Relaxed structures: FeCo6Ge

In FeCo6Ge, every Fe atom was replaced by Mn or Ni. Each began in the structure of FeCo6Ge, and the atoms and the lattice relaxed within its symmetry.

FeCo6Ge (P-6m2), spin-polarized, relaxed in LDA:
{"group": "P-6m2", "cell": {"a": 4.899, "c": 3.961}, "sites": [["Co", "3j", 0.5012, 0.0024, 0], ["Co", "3k", 0.3324, 0.1662, 0.5], ["Fe", "1a", 0, 0, 0], ["Ge", "1d", "1/3", "2/3", 0.5]]}

NiCo6Ge (P-6m2), spin-polarized, relaxed in LDA:
{"group": "P-6m2", "cell": {"a": 4.904, "c": 3.958}, "sites": [["Co", "3j", 0.5022, 0.0044, 0], ["Co", "3k", 0.3307, 0.1653, 0.5], ["Ge", "1d", "1/3", "2/3", 0.5], ["Ni", "1a", 0, 0, 0]]}

NiCo6Ge (P-6m2), spin-polarized, relaxed in r2SCAN:
{"group": "P-6m2", "cell": {"a": 4.995, "c": 4.075}, "sites": [["Co", "3j", 0.5023, 0.0045, 0], ["Co", "3k", 0.3324, 0.1662, 0.5], ["Ge", "1d", "1/3", "2/3", 0.5], ["Ni", "1a", 0, 0, 0]]}
